Ag2SnBi (P3m1)

Ag2SnBi was derived from Cu2SnBi (P-3m1; itself made from SnCu by substitution) by rearranging the Sn and Bi atoms into a pattern of space group P3m1, then replacing Cu by Ag.

We optimised the atoms and lattice with plane-wave r2SCAN in VASP, keeping the symmetry. For comparison we relaxed it with PBEsol (VASP) and the machine-learned potential SevenNet-l3i5.

Computing times, on virtual CPUs of a shared Intel Xeon server
Method | k-points | One run
r2SCAN (VASP) | 8×8×2 | 5.3 min on 16 CPUs
PBEsol (VASP) | 8×8×2 | 2.4 min on 8 CPUs
MGGAC (VASP) | 8×8×2 | 5.8 min on 12 CPUs
SevenNet-l3i5 | n/a | under 1 s on 1 CPU
One run is the wall time to compute the 16-atom cell from scratch, at fixed geometry with those k-points, plus any analysis of its bands, orbitals and charges, which differs between methods.

A machine-learned potential finds that this structure, once disturbed, distorts and gains at least 11 meV per atom. The density of states is a broadened average over interpolated bands, and can be 20% or more from the value at the Fermi level itself.

Property | r2SCAN | PBEsol | SevenNet-l3i5
Formation energy (eV/atom) | 0.113 | 0.036 | 0.073
Volume per atom (Å³) | 24.48 | 23.71 | 24.89
Density of states within 0.4 eV of E_F (states/eV per atom) | 0.40 | 0.40 | n/a

It has no band gap in r2SCAN.

At 0 K, SevenNet-l3i5 finds it unstable against strain. In r2SCAN it is unstable against its elements.

The crystal is trigonal (P3m1). Its primitive cell in POSCAR format:
Ag2SnBi
1.0
4.4831 0 0
-2.2415 3.8825 0
0 0 22.5066
Ag Sn Bi
8 4 4
Direct
0 0 0.0034
0 0 0.4979
0 0 0.1258
0 0 0.62
0 0 0.2536
0 0 0.7477
0 0 0.376
0 0 0.8755
0.3333 0.6667 0.064
0.3333 0.6667 0.5576
0.6667 0.3333 0.4369
0.3333 0.6667 0.3166
0.6667 0.3333 0.9394
0.6667 0.3333 0.1902
0.6667 0.3333 0.6837
0.3333 0.6667 0.8116